Ir4As4TeSe3 (R3)

This crystal was derived from IrAsTe (P213) by replacing 75% of the Te by Se in an ordered pattern.

Method
We optimised the atoms and lattice with plane-wave HSE06 in VASP, keeping the symmetry. For comparison we relaxed it with r2SCAN (VASP) and the machine-learned potential MACE-MPA-0.

Computing times, on virtual CPUs of a shared Intel Xeon server
Method | k-points | One run
HSE06 (VASP) | 2×2×2 | 6.9 min on 2 CPUs
r2SCAN (VASP) | 4×4×4 | 3.3 min on 1 CPU
SCAN0 (VASP) | 3×3×3 | 7.3 min on 8 CPUs
MACE-MPA-0 | n/a | under 1 s on 1 CPU
One run is the wall time to compute the 12-atom cell from scratch, at fixed geometry with those k-points, plus any analysis of its bands, orbitals and charges, which differs between methods. Semilocal runs correct the energies, forces and stresses of HSE06 (VASP) for a coarse k-mesh, and a single run's time leaves them out.

Spin-orbit coupling is left out of the properties listed below, though the crystal holds Ir and Te. Optical values are for the mean permittivity over polarisations, from direct transitions, broadened by 0.1 eV or more, and lack excitons, local fields and phonons. They have a k-mesh of their own (6×6×6), which can leave them a few per cent off. For HSE06 they come from its own bands, often on a coarser mesh. The onset of absorption is not the band gap. In tests on known crystals, it was typically 23% too low in PBEsol and 8% too low in r2SCAN, but 9% too high with the hybrid HSE06. The HSE06 k-mesh is coarse, which can put its gap about 0.1 eV off.

Structure
The crystal is trigonal (R3). Its primitive cell in extended XYZ format, in Å:
12
Lattice="6.0021 0.0265 -0.0265 0.0265 6.0021 0.0265 -0.0265 0.0265 6.0021" pbc="T T T"
As 3.707 3.733 3.721
As 5.31 2.307 0.693
As 0.734 5.309 2.322
As 2.229 0.786 5.243
Se 2.301 2.323 2.3
Se 0.691 3.729 5.315
Se 5.287 0.74 3.679
Te 3.741 5.302 0.727
Ir 0.057 0.039 0.019
Ir 2.975 6.009 3.071
Ir 3.007 2.984 5.963
Ir 5.974 3.068 2.96

Properties
Property | HSE06 | r2SCAN | MACE-MPA-0
Band gap (eV) | 1.92 | 1.37 | n/a
Formation energy (eV/atom) | −0.705 | −0.577 | −0.478
Volume per atom (Å³) | 18.02 | 18.36 | 18.65
Onset of strong absorption (10 per μm), in eV | 2.70 | 2.12 | n/a

In HSE06 the gap is indirect; the conduction edge is mainly As p and Se p. Local-orbital vdW-DF2 in the program SIESTA disagrees on the volume per atom, giving 20.89 Å³. SCAN0 typically makes a semiconductor's gap 0.7 eV too wide. The hybrid SCAN0 in the program VASP disagrees on the band gap, giving 2.68 eV.

Stability
At 0 K, PBEsol in the program VASP finds no imaginary vibration at the zone centre. Its HSE06 energy of mixing from IrAsTe and IrAsSe in the P213 structure is +22 meV/atom.